Relaxed structures: SrMg2H6

Biaxial strain was applied to SrMg2H6 in the (11-20) plane. Positive strain is tensile. Indices refer to the conventional cell of the ordered crystal (P-31m). The atoms and the rest of the lattice relaxed, so that the only stress is the imposed one.

SrMg2H6 (P-31m), relaxed in LDA (our DFT code):
{"group": "P-31m", "cell": {"a": 5.066, "c": 4.997}, "sites": [["H", "6k", 0, 0.3751, 0.2843], ["Mg", "2d", "1/3", "2/3", 0.5], ["Sr", "1a", 0, 0, 0]]}

SrMg2H6 (P-31m), relaxed in optPBE-vdW (VASP):
{"group": "P-31m", "cell": {"a": 5.167, "c": 5.125}, "sites": [["H", "6k", 0, 0.3741, 0.2889], ["Mg", "2d", "1/3", "2/3", 0.5], ["Sr", "1a", 0, 0, 0]]}

SrMg2H6 (P-31m), relaxed in HISS (our DFT code):
{"group": "P-31m", "cell": {"a": 5.129, "c": 5.109}, "sites": [["H", "6k", 0, 0.3735, 0.2897], ["Mg", "2d", "1/3", "2/3", 0.5], ["Sr", "1a", 0, 0, 0]]}

SrMg2H6 (P-31m), relaxed in vdW-DF-C09 (SIESTA):
{"group": "P-31m", "cell": {"a": 5.152, "c": 5.036}, "sites": [["H", "6k", 0, 0.3742, 0.2834], ["Mg", "2d", "1/3", "2/3", 0.5], ["Sr", "1a", 0, 0, 0]]}

SrMg2H6 (P-31m), -0.75% biaxial strain in the (11-20) plane, relaxed in HSE06 (our DFT code):
{"group": "C2/m", "cell": {"a": 5.167, "b": 8.834, "c": 5.091, "beta": 90.39}, "sites": [["H", "4i", 0.1277, 0.5, 0.711], ["H", "8j", 0.189, 0.1868, 0.7118], ["Mg", "4h", 0, 0.3329, 0.5], ["Sr", "2a", 0, 0, 0]]}

SrMg2H6 (P-31m), -0.75% biaxial strain in the (11-20) plane, relaxed in PBEsol (VASP):
{"group": "C2/m", "cell": {"a": 5.152, "b": 8.804, "c": 5.029, "beta": 90.42}, "sites": [["H", "4i", 0.127, 0.5, 0.7145], ["H", "8j", 0.1898, 0.1873, 0.7156], ["Mg", "4h", 0, 0.3329, 0.5], ["Sr", "2a", 0, 0, 0]]}

SrMg2H6 (P-31m), -0.75% biaxial strain in the (11-20) plane, relaxed in r2SCAN (our DFT code):
{"group": "C2/m", "cell": {"a": 5.167, "b": 8.833, "c": 5.076, "beta": 90.4}, "sites": [["H", "4i", 0.1266, 0.5, 0.7109], ["H", "8j", 0.1896, 0.1874, 0.7117], ["Mg", "4h", 0, 0.3329, 0.5], ["Sr", "2a", 0, 0, 0]]}

SrMg2H6 (P-31m), -0.75% biaxial strain in the (11-20) plane, relaxed in LDA (our DFT code):
{"group": "C2/m", "cell": {"a": 5.098, "b": 8.708, "c": 4.959, "beta": 90.44}, "sites": [["H", "4i", 0.1263, 0.5, 0.716], ["H", "8j", 0.1904, 0.1878, 0.7171], ["Mg", "4h", 0, 0.3328, 0.5], ["Sr", "2a", 0, 0, 0]]}

SrMg2H6 (P-31m), -0.75% biaxial strain in the (11-20) plane, relaxed in optPBE-vdW (VASP):
{"group": "C2/m", "cell": {"a": 5.195, "b": 8.882, "c": 5.087, "beta": 90.38}, "sites": [["H", "4i", 0.1268, 0.5, 0.7117], ["H", "8j", 0.1891, 0.1871, 0.7122], ["Mg", "4h", 0, 0.3329, 0.5], ["Sr", "2a", 0, 0, 0]]}

SrMg2H6 (P-31m), -0.75% biaxial strain in the (11-20) plane, relaxed in HISS (our DFT code):
{"group": "C2/m", "cell": {"a": 5.157, "b": 8.816, "c": 5.071, "beta": 90.38}, "sites": [["H", "4i", 0.1277, 0.5, 0.7107], ["H", "8j", 0.189, 0.1868, 0.7115], ["Mg", "4h", 0, 0.3329, 0.5], ["Sr", "2a", 0, 0, 0]]}

SrMg2H6 (P-31m), -0.75% biaxial strain in the (11-20) plane, relaxed in vdW-DF-C09 (SIESTA):
{"group": "C2/m", "cell": {"a": 5.181, "b": 8.857, "c": 4.998, "beta": 90.38}, "sites": [["H", "4i", 0.1267, 0.5, 0.7173], ["H", "8j", 0.1893, 0.1871, 0.7176], ["Mg", "4h", 0, 0.3329, 0.5], ["Sr", "2a", 0, 0, 0]]}

SrMg2H6 (P-31m), -1.5% biaxial strain in the (11-20) plane, relaxed in HSE06 (our DFT code):
{"group": "C2/m", "cell": {"a": 5.195, "b": 8.767, "c": 5.052, "beta": 90.78}, "sites": [["H", "4i", 0.1286, 0.5, 0.7116], ["H", "8j", 0.1913, 0.1869, 0.713], ["Mg", "4h", 0, 0.3325, 0.5], ["Sr", "2a", 0, 0, 0]]}

SrMg2H6 (P-31m), -1.5% biaxial strain in the (11-20) plane, relaxed in PBEsol (VASP):
{"group": "C2/m", "cell": {"a": 5.183, "b": 8.737, "c": 4.991, "beta": 90.82}, "sites": [["H", "4i", 0.128, 0.5, 0.7151], ["H", "8j", 0.1924, 0.1875, 0.7169], ["Mg", "4h", 0, 0.3324, 0.5], ["Sr", "2a", 0, 0, 0]]}

SrMg2H6 (P-31m), -1.5% biaxial strain in the (11-20) plane, relaxed in r2SCAN (our DFT code):
{"group": "C2/m", "cell": {"a": 5.195, "b": 8.767, "c": 5.038, "beta": 90.79}, "sites": [["H", "4i", 0.1275, 0.5, 0.7115], ["H", "8j", 0.1919, 0.1874, 0.7129], ["Mg", "4h", 0, 0.3325, 0.5], ["Sr", "2a", 0, 0, 0]]}

SrMg2H6 (P-31m), -1.5% biaxial strain in the (11-20) plane, relaxed in LDA (our DFT code):
{"group": "C2/m", "cell": {"a": 5.129, "b": 8.642, "c": 4.922, "beta": 90.87}, "sites": [["H", "4i", 0.1274, 0.5, 0.7165], ["H", "8j", 0.1932, 0.1879, 0.7185], ["Mg", "4h", 0, 0.3324, 0.5], ["Sr", "2a", 0, 0, 0]]}

SrMg2H6 (P-31m), -1.5% biaxial strain in the (11-20) plane, relaxed in optPBE-vdW (VASP):
{"group": "C2/m", "cell": {"a": 5.222, "b": 8.815, "c": 5.048, "beta": 90.75}, "sites": [["H", "4i", 0.1275, 0.5, 0.7125], ["H", "8j", 0.1911, 0.1871, 0.7132], ["Mg", "4h", 0, 0.3325, 0.5], ["Sr", "2a", 0, 0, 0]]}

SrMg2H6 (P-31m), -1.5% biaxial strain in the (11-20) plane, relaxed in HISS (our DFT code):
{"group": "C2/m", "cell": {"a": 5.185, "b": 8.75, "c": 5.033, "beta": 90.76}, "sites": [["H", "4i", 0.1287, 0.5, 0.7113], ["H", "8j", 0.1912, 0.1869, 0.7126], ["Mg", "4h", 0, 0.3325, 0.5], ["Sr", "2a", 0, 0, 0]]}

SrMg2H6 (P-31m), -1.5% biaxial strain in the (11-20) plane, relaxed in vdW-DF-C09 (SIESTA):
{"group": "C2/m", "cell": {"a": 5.21, "b": 8.79, "c": 4.96, "beta": 90.77}, "sites": [["H", "4i", 0.1274, 0.5, 0.7182], ["H", "8j", 0.1915, 0.1872, 0.7187], ["Mg", "4h", 0, 0.3326, 0.5], ["Sr", "2a", 0, 0, 0]]}

SrMg2H6 (P-31m), -2.25% biaxial strain in the (11-20) plane, relaxed in HSE06 (our DFT code):
{"group": "C2/m", "cell": {"a": 5.223, "b": 8.7, "c": 5.014, "beta": 91.16}, "sites": [["H", "4i", 0.1294, 0.5, 0.7124], ["H", "8j", 0.1934, 0.1869, 0.7141], ["Mg", "4h", 0, 0.3321, 0.5], ["Sr", "2a", 0, 0, 0]]}

SrMg2H6 (P-31m), -2.25% biaxial strain in the (11-20) plane, relaxed in PBEsol (VASP):
{"group": "C2/m", "cell": {"a": 5.213, "b": 8.671, "c": 4.953, "beta": 91.22}, "sites": [["H", "4i", 0.1288, 0.5, 0.7159], ["H", "8j", 0.1948, 0.1875, 0.7182], ["Mg", "4h", 0, 0.3319, 0.5], ["Sr", "2a", 0, 0, 0]]}

SrMg2H6 (P-31m), -2.25% biaxial strain in the (11-20) plane, relaxed in r2SCAN (our DFT code):
{"group": "C2/m", "cell": {"a": 5.223, "b": 8.7, "c": 5.0, "beta": 91.19}, "sites": [["H", "4i", 0.1282, 0.5, 0.7124], ["H", "8j", 0.194, 0.1874, 0.714], ["Mg", "4h", 0, 0.3321, 0.5], ["Sr", "2a", 0, 0, 0]]}

SrMg2H6 (P-31m), -2.25% biaxial strain in the (11-20) plane, relaxed in LDA (our DFT code):
{"group": "C2/m", "cell": {"a": 5.16, "b": 8.576, "c": 4.885, "beta": 91.29}, "sites": [["H", "4i", 0.1283, 0.5, 0.7173], ["H", "8j", 0.1958, 0.188, 0.7199], ["Mg", "4h", 0, 0.3319, 0.5], ["Sr", "2a", 0, 0, 0]]}

SrMg2H6 (P-31m), -2.25% biaxial strain in the (11-20) plane, relaxed in optPBE-vdW (VASP):
{"group": "C2/m", "cell": {"a": 5.25, "b": 8.748, "c": 5.01, "beta": 91.12}, "sites": [["H", "4i", 0.1281, 0.5, 0.7134], ["H", "8j", 0.1931, 0.1871, 0.7142], ["Mg", "4h", 0, 0.3321, 0.5], ["Sr", "2a", 0, 0, 0]]}

SrMg2H6 (P-31m), -2.25% biaxial strain in the (11-20) plane, relaxed in HISS (our DFT code):
{"group": "C2/m", "cell": {"a": 5.212, "b": 8.683, "c": 4.994, "beta": 91.13}, "sites": [["H", "4i", 0.1294, 0.5, 0.712], ["H", "8j", 0.1933, 0.1869, 0.7137], ["Mg", "4h", 0, 0.3321, 0.5], ["Sr", "2a", 0, 0, 0]]}

SrMg2H6 (P-31m), -2.25% biaxial strain in the (11-20) plane, relaxed in vdW-DF-C09 (SIESTA):
{"group": "C2/m", "cell": {"a": 5.238, "b": 8.723, "c": 4.923, "beta": 91.14}, "sites": [["H", "4i", 0.1279, 0.5, 0.7193], ["H", "8j", 0.1935, 0.1871, 0.7196], ["Mg", "4h", 0, 0.3322, 0.5], ["Sr", "2a", 0, 0, 0]]}

SrMg2H6 (P-31m), -2.25% biaxial strain in the (11-20) plane, other dimensions held, relaxed in HSE06 (our DFT code):
{"group": "C2/m", "cell": {"a": 5.139, "b": 8.7, "c": 5.014, "beta": 90.0}, "sites": [["H", "4i", 0.1264, 0.5, 0.2862], ["H", "8j", 0.1898, 0.1878, 0.2856], ["Mg", "4h", 0, 0.3326, 0.5], ["Sr", "2a", 0, 0, 0]]}

SrMg2H6 (P-31m), -2.25% biaxial strain in the (11-20) plane, other dimensions held, relaxed in PBEsol (VASP):
{"group": "C2/m", "cell": {"a": 5.121, "b": 8.671, "c": 4.953, "beta": 90.0}, "sites": [["H", "4i", 0.1256, 0.5, 0.2824], ["H", "8j", 0.191, 0.1888, 0.2811], ["Mg", "4h", 0, 0.3326, 0.5], ["Sr", "2a", 0, 0, 0]]}

SrMg2H6 (P-31m), -2.25% biaxial strain in the (11-20) plane, other dimensions held, relaxed in r2SCAN (our DFT code):
{"group": "C2/m", "cell": {"a": 5.139, "b": 8.7, "c": 4.999, "beta": 90.0}, "sites": [["H", "4i", 0.1253, 0.5, 0.2863], ["H", "8j", 0.1904, 0.1884, 0.2857], ["Mg", "4h", 0, 0.3326, 0.5], ["Sr", "2a", 0, 0, 0]]}

SrMg2H6 (P-31m), -2.25% biaxial strain in the (11-20) plane, other dimensions held, relaxed in LDA (our DFT code):
{"group": "C2/m", "cell": {"a": 5.066, "b": 8.576, "c": 4.884, "beta": 90.0}, "sites": [["H", "4i", 0.1248, 0.5, 0.2809], ["H", "8j", 0.1918, 0.1894, 0.2793], ["Mg", "4h", 0, 0.3326, 0.5], ["Sr", "2a", 0, 0, 0]]}

SrMg2H6 (P-31m), -2.25% biaxial strain in the (11-20) plane, other dimensions held, relaxed in optPBE-vdW (VASP):
{"group": "C2/m", "cell": {"a": 5.167, "b": 8.748, "c": 5.01, "beta": 90.0}, "sites": [["H", "4i", 0.1255, 0.5, 0.2854], ["H", "8j", 0.1899, 0.188, 0.2854], ["Mg", "4h", 0, 0.3327, 0.5], ["Sr", "2a", 0, 0, 0]]}

SrMg2H6 (P-31m), -2.25% biaxial strain in the (11-20) plane, other dimensions held, relaxed in HISS (our DFT code):
{"group": "C2/m", "cell": {"a": 5.129, "b": 8.683, "c": 4.994, "beta": 90.0}, "sites": [["H", "4i", 0.1266, 0.5, 0.2866], ["H", "8j", 0.1898, 0.1877, 0.286], ["Mg", "4h", 0, 0.3326, 0.5], ["Sr", "2a", 0, 0, 0]]}

SrMg2H6 (P-31m), -2.25% biaxial strain in the (11-20) plane, other dimensions held, relaxed in vdW-DF-C09 (SIESTA):
{"group": "C2/m", "cell": {"a": 5.152, "b": 8.723, "c": 4.922, "beta": 90.0}, "sites": [["H", "4i", 0.1255, 0.5, 0.2799], ["H", "8j", 0.1903, 0.1883, 0.2795], ["Mg", "4h", 0, 0.3327, 0.5], ["Sr", "2a", 0, 0, 0]]}
